Magnetic moments of NdMnB4 (Pbam)

The starting structure is Materials Project mp-1191986.

Method
VASP relaxed the atoms and the lattice in PBE, with PBE PAW potentials (B, Mn_pv, Nd_3), a 520 eV cutoff, Gaussian smearing of 0.1 eV and 5×2×8 k-points along the computed cell's own vectors. The spins are collinear and spin–orbit coupling is left out, so no moment has an orbital part. An atom's moment is the part within a sphere round it, so the atoms' moments needn't add up to the cell's. In a test, such moments on V to Ni lay typically 0.2 to 0.4 μB from measured ordered moments. In a test, a search of spin orders like the one below ended with antiparallel spins for three in four known antiferromagnets, and with parallel ones for seven in eight ferromagnets.

Computing times, on virtual CPUs of a shared Intel Xeon server
Method | k-points | Work | Runs | Total CPU time
PBE (VASP) | 5×2×8 | 1 cell of 24 atoms, relaxed | 4 | 2.3 h
A total includes any relaxation, mostly from another method's geometry, and further runs for band edges, spin states, other properties or references, whose cells and meshes can differ.

The 4f electrons of Nd are frozen in the core, as in Nd³⁺, so no computed moment includes theirs. By Hund's rules the free ion has 3.27 μB, from spin and orbit together, and a crystal's field can lower that. The PBE formation energy is against the pure elements, each relaxed by the same method, and has no fitted corrections. In a test on known compounds, such values lay typically 0.05 eV per atom from measured enthalpies, and over 0.18 in one case of ten. It doesn't show whether the crystal is stable against other compounds.

Structure
The crystal is orthorhombic (Pbam). Its 24-atom cell in fractional coordinates:
a, b, c = 6.017, 11.648, 3.504 Å; α, β, γ = 90°, 90°, 90°
B 0.7751 0.1812 0.5
B 0.2249 0.8188 0.5
B 0.2751 0.3188 0.5
B 0.7249 0.6812 0.5
B 0.8576 0.0328 0.5
B 0.1424 0.9672 0.5
B 0.3576 0.4672 0.5
B 0.6424 0.5328 0.5
B 0.8895 0.455 0.5
B 0.1105 0.545 0.5
B 0.3895 0.045 0.5
B 0.6105 0.955 0.5
B 0.9757 0.3123 0.5
B 0.0243 0.6877 0.5
B 0.4757 0.1877 0.5
B 0.5243 0.8123 0.5
Mn 0.6249 0.0824 0
Mn 0.3751 0.9176 0
Mn 0.1249 0.4176 0
Mn 0.8751 0.5824 0
Nd 0.6241 0.3491 0
Nd 0.3759 0.6509 0
Nd 0.1241 0.1509 0
Nd 0.8759 0.8491 0

Spin moments in μB, without the 4f electrons of Nd, in the same order of atoms:
PBE: −0.02 −0.02 −0.02 −0.02 −0.01 −0.01 −0.01 −0.01 −0.02 −0.02 −0.02 −0.02 −0.01 −0.01 −0.01 −0.01 1.07 1.07 1.07 1.07 −0.03 −0.03 −0.03 −0.03

Results
Net spin moment of the 24-atom cell, without the 4f electrons of Nd: PBE gives 3.86 μB
Formation energy: PBE gives −0.507 eV/atom
Volume: PBE gives 10.23 Å³ per atom

In PBE the state given has parallel spins, and no gap or one of under 0.1 eV. Its spins started with sizes of 4 μB on Mn. The crystal was first relaxed from a start with parallel spins, and two other patterns of signs were then tried at that geometry. The first state is the one given. The nearest other had antiparallel spins that cancel, and lay 5 meV per atom of Mn above it. So small a difference leaves the true order open. The relaxation kept the symmetry of the atoms and their starting spins. Any distortions of under 0.02 Å were then averaged out.